Relaxed structures: InTe

In InTe, a fraction x of the Te atoms was replaced by S. Every composition used one cell of 12 atoms with 6 of these sites, and the atoms and the lattice relaxed.

InTe (C2/m), relaxed in rVV10 (our DFT code):
{"group": "C2/m", "cell": {"a": 7.643, "b": 4.413, "c": 9.218, "beta": 106.03}, "sites": [["In", "4i", 0.0531, 0, 0.1596], ["Te", "4i", 0.2277, 0, 0.6829]]}

InTe (started in C2/m), relaxed in r2SCAN+rVV10 (our DFT code):
{"group": "R-3m", "cell": {"a": 4.318, "c": 26.7}, "sites": [["In", "6c", 0, 0, 0.448], ["Te", "6c", 0, 0, 0.2702]]}

InTe (C2/m), relaxed in HSE06+D3(BJ) (our DFT code):
{"group": "C2/m", "cell": {"a": 7.377, "b": 4.259, "c": 8.972, "beta": 105.9}, "sites": [["In", "4i", 0.0531, 0, 0.1593], ["Te", "4i", 0.227, 0, 0.681]]}

InTe (C2/m), relaxed in PBEsol+D3(BJ) (SIESTA):
{"group": "C2/m", "cell": {"a": 7.387, "b": 4.264, "c": 8.907, "beta": 106.06}, "sites": [["In", "4i", 0.0535, 0, 0.1605], ["Te", "4i", 0.2247, 0, 0.6743]]}

In6Te5S (Cm), relaxed in r2SCAN+D3(BJ) (our DFT code):
{"group": "Cm", "cell": {"a": 7.357, "b": 12.739, "c": 9.206, "beta": 105.51}, "sites": [["In", "2a", 0.1142, 0.5, 0.8498], ["In", "2a", 0.2044, 0.5, 0.1625], ["In", "4b", 0.1166, 0.1654, 0.8466], ["In", "4b", 0.2282, 0.1585, 0.1599], ["S", "2a", 0.4261, 0, 0.28], ["Te", "2a", 0.3918, 0.5, 0.6885], ["Te", "4b", 0.3979, 0.1668, 0.6887], ["Te", "4b", 0.439, 0.3329, 0.3145]]}

In6Te5S (Cm), relaxed in rVV10 (our DFT code):
{"group": "Cm", "cell": {"a": 7.506, "b": 12.997, "c": 9.161, "beta": 105.93}, "sites": [["In", "2a", 0.1281, 0.5, 0.8332], ["In", "2a", 0.2207, 0.5, 0.1538], ["In", "4b", 0.1035, 0.1581, 0.8362], ["In", "4b", 0.2179, 0.1653, 0.1575], ["S", "2a", 0.4046, 0.5, 0.7119], ["Te", "2a", 0.4447, 0, 0.3194], ["Te", "4b", 0.3917, 0.1671, 0.678], ["Te", "4b", 0.4379, 0.3332, 0.3192]]}

In6Te5S (Cm), relaxed in HSE06+D3(BJ) (our DFT code):
{"group": "Cm", "cell": {"a": 7.254, "b": 12.56, "c": 8.915, "beta": 105.8}, "sites": [["In", "2a", 0.1284, 0.5, 0.8324], ["In", "2a", 0.2203, 0.5, 0.1525], ["In", "4b", 0.1034, 0.1579, 0.8367], ["In", "4b", 0.218, 0.1652, 0.1578], ["S", "2a", 0.4039, 0.5, 0.7083], ["Te", "2a", 0.4463, 0, 0.3214], ["Te", "4b", 0.3912, 0.1673, 0.6771], ["Te", "4b", 0.438, 0.3336, 0.3211]]}

In6Te5S (Cm), relaxed in PBEsol+D3(BJ) (SIESTA):
{"group": "Cm", "cell": {"a": 7.262, "b": 12.569, "c": 8.843, "beta": 105.97}, "sites": [["In", "2a", 0.1297, 0.5, 0.8304], ["In", "2a", 0.221, 0.5, 0.153], ["In", "4b", 0.1024, 0.157, 0.8359], ["In", "4b", 0.2182, 0.1648, 0.1597], ["S", "2a", 0.4005, 0.5, 0.6966], ["Te", "2a", 0.45, 0, 0.3288], ["Te", "4b", 0.3891, 0.1674, 0.6718], ["Te", "4b", 0.4397, 0.3337, 0.3282]]}

In3TeS2 (C2/m), relaxed in rVV10 (our DFT code):
{"group": "C2/m", "cell": {"a": 7.063, "b": 12.295, "c": 8.776, "beta": 101.83}, "sites": [["In", "4i", 0.0516, 0, 0.1649], ["In", "8j", 0.0376, 0.3275, 0.1649], ["S", "8j", 0.2424, 0.1664, 0.2963], ["Te", "4i", 0.2486, 0, 0.6572]]}

In3TeS2 (C2/m), relaxed in r2SCAN+rVV10 (our DFT code):
{"group": "C2/m", "cell": {"a": 6.927, "b": 12.042, "c": 8.836, "beta": 101.9}, "sites": [["In", "4i", 0.0522, 0, 0.1612], ["In", "8j", 0.0374, 0.3274, 0.1609], ["S", "8j", 0.2432, 0.1665, 0.2903], ["Te", "4i", 0.2477, 0, 0.665]]}

In3TeS2 (C2/m), relaxed in HSE06+D3(BJ) (our DFT code):
{"group": "C2/m", "cell": {"a": 6.858, "b": 11.937, "c": 8.589, "beta": 102.53}, "sites": [["In", "4i", 0.0552, 0, 0.1649], ["In", "8j", 0.0394, 0.3267, 0.1646], ["S", "8j", 0.248, 0.1664, 0.2984], ["Te", "4i", 0.244, 0, 0.659]]}

In3TeS2 (C2/m), relaxed in PBEsol+D3(BJ) (SIESTA):
{"group": "C2/m", "cell": {"a": 6.855, "b": 11.947, "c": 8.501, "beta": 103.01}, "sites": [["In", "4i", 0.0579, 0, 0.1667], ["In", "8j", 0.0403, 0.3251, 0.1663], ["S", "8j", 0.2465, 0.3339, 0.6904], ["Te", "4i", 0.2415, 0, 0.6541]]}

In6TeS5 (Cm), relaxed in rVV10 (our DFT code):
{"group": "Cm", "cell": {"a": 6.968, "b": 12.065, "c": 8.69, "beta": 105.55}, "sites": [["In", "2a", 0.1105, 0.5, 0.8274], ["In", "2a", 0.2345, 0.5, 0.1659], ["In", "4b", 0.1077, 0.1674, 0.826], ["In", "4b", 0.2155, 0.1728, 0.1646], ["S", "2a", 0.3985, 0.5, 0.6893], ["S", "4b", 0.3949, 0.1662, 0.6894], ["S", "4b", 0.4355, 0.3332, 0.3053], ["Te", "2a", 0.4491, 0, 0.3467]]}

In6TeS5 (Cm), relaxed in HSE06+D3(BJ) (our DFT code):
{"group": "Cm", "cell": {"a": 6.769, "b": 11.722, "c": 8.484, "beta": 105.47}, "sites": [["In", "2a", 0.1103, 0.5, 0.8259], ["In", "2a", 0.2353, 0.5, 0.1642], ["In", "4b", 0.1078, 0.1675, 0.8268], ["In", "4b", 0.2149, 0.1735, 0.1649], ["S", "2a", 0.3994, 0.5, 0.6888], ["S", "4b", 0.3942, 0.1664, 0.6889], ["S", "4b", 0.436, 0.3335, 0.3075], ["Te", "2a", 0.4492, 0, 0.345]]}

In6TeS5 (Cm), relaxed in PBEsol+D3(BJ) (SIESTA):
{"group": "Cm", "cell": {"a": 6.772, "b": 11.722, "c": 8.376, "beta": 105.73}, "sites": [["In", "2a", 0.0935, 0.5, 0.8335], ["In", "2a", 0.2226, 0.5, 0.1759], ["In", "4b", 0.1194, 0.1754, 0.8329], ["In", "4b", 0.2268, 0.1681, 0.1751], ["S", "2a", 0.4365, 0, 0.3213], ["S", "4b", 0.3929, 0.1665, 0.6799], ["S", "4b", 0.4434, 0.334, 0.3212], ["Te", "2a", 0.3824, 0.5, 0.651]]}

InS (C2/m), relaxed in r2SCAN+rVV10 (our DFT code):
{"group": "C2/m", "cell": {"a": 6.712, "b": 3.875, "c": 8.438, "beta": 105.37}, "sites": [["In", "4i", 0.0571, 0, 0.1715], ["S", "4i", 0.2284, 0, 0.6851]]}

InS (C2/m), relaxed in PBEsol+D3(BJ) (SIESTA):
{"group": "C2/m", "cell": {"a": 6.652, "b": 3.84, "c": 8.164, "beta": 105.79}, "sites": [["In", "4i", 0.0586, 0, 0.1759], ["S", "4i", 0.2234, 0, 0.6704]]}
